Relaxed structures: Bi2SiO5

Biaxial strain was applied to Bi2SiO5 in the (100) plane. Positive strain is tensile. The atoms and the rest of the lattice relaxed, so that the only stress is the imposed one.

Bi2SiO5 (Cmc21), -0.5% biaxial strain in the (100) plane, relaxed in r2SCAN:
{"group": "Cmc2_1", "cell": {"a": 15.288, "b": 5.462, "c": 5.314}, "sites": [["Bi", "8b", 0.1653, 0.2201, 0.9995], ["O", "4a", 0, 0.4747, 0.2879], ["O", "8b", 0.0907, 0.1733, 0.5773], ["O", "8b", 0.2485, 0.0124, 0.2723], ["Si", "4a", 0, 0.3211, 0.5558]]}

Bi2SiO5 (Cmc21), -0.5% biaxial strain in the (100) plane, relaxed in PBEsol:
{"group": "Cmc2_1", "cell": {"a": 15.226, "b": 5.454, "c": 5.301}, "sites": [["Bi", "8b", 0.1652, 0.2224, 0.0036], ["O", "4a", 0, 0.4654, 0.2782], ["O", "8b", 0.0918, 0.1736, 0.5794], ["O", "8b", 0.2499, 0.4916, 0.7721], ["Si", "4a", 0, 0.3202, 0.5535]]}

Bi2SiO5 (Cmc21), -1% biaxial strain in the (100) plane, relaxed in r2SCAN:
{"group": "Cmc2_1", "cell": {"a": 15.344, "b": 5.435, "c": 5.287}, "sites": [["Bi", "8b", 0.1652, 0.2217, 0.0026], ["O", "4a", 0, 0.4716, 0.2833], ["O", "8b", 0.0906, 0.1725, 0.5764], ["O", "8b", 0.2481, 0.0115, 0.2735], ["Si", "4a", 0, 0.32, 0.5537]]}

Bi2SiO5 (Cmc21), -1% biaxial strain in the (100) plane, relaxed in PBEsol:
{"group": "Cmc2_1", "cell": {"a": 15.284, "b": 5.426, "c": 5.274}, "sites": [["Bi", "8b", 0.1651, 0.224, 0.0069], ["O", "4a", 0, 0.461, 0.2722], ["O", "8b", 0.0916, 0.1734, 0.5788], ["O", "8b", 0.2497, 0.0077, 0.2737], ["Si", "4a", 0, 0.3194, 0.551]]}

Bi2SiO5 (Cmc21), -1.5% biaxial strain in the (100) plane, relaxed in r2SCAN:
{"group": "Cmc2_1", "cell": {"a": 15.405, "b": 5.407, "c": 5.26}, "sites": [["Bi", "8b", 0.165, 0.2232, 0.0055], ["O", "4a", 0, 0.469, 0.2791], ["O", "8b", 0.0904, 0.1716, 0.5755], ["O", "8b", 0.2477, 0.0108, 0.2746], ["Si", "4a", 0, 0.3187, 0.5518]]}

Bi2SiO5 (Cmc21), -1.5% biaxial strain in the (100) plane, relaxed in PBEsol:
{"group": "Cmc2_1", "cell": {"a": 15.345, "b": 5.399, "c": 5.247}, "sites": [["Bi", "8b", 0.165, 0.2255, 0.01], ["O", "4a", 0, 0.4567, 0.2663], ["O", "8b", 0.0915, 0.1733, 0.5781], ["O", "8b", 0.2493, 0.0071, 0.2754], ["Si", "4a", 0, 0.3187, 0.5486]]}

Bi2SiO5 (Cmc21), -1.5% biaxial strain in the (100) plane, other dimensions held, relaxed in r2SCAN:
{"group": "Cmc2_1", "cell": {"a": 15.236, "b": 5.407, "c": 5.26}, "sites": [["Bi", "8b", 0.1648, 0.2233, 0.0092], ["O", "4a", 0, 0.4692, 0.2769], ["O", "8b", 0.0912, 0.1724, 0.5727], ["O", "8b", 0.2486, 0.0089, 0.2759], ["Si", "4a", 0, 0.319, 0.5495]]}

Bi2SiO5 (Cmc21), -1.5% biaxial strain in the (100) plane, other dimensions held, relaxed in PBEsol:
{"group": "Cmc2_1", "cell": {"a": 15.17, "b": 5.399, "c": 5.247}, "sites": [["Bi", "8b", 0.1646, 0.2256, 0.0132], ["O", "4a", 0, 0.4572, 0.2646], ["O", "8b", 0.0924, 0.174, 0.5755], ["O", "8b", 0.25, 0.0062, 0.2769], ["Si", "4a", 0, 0.3189, 0.5464]]}
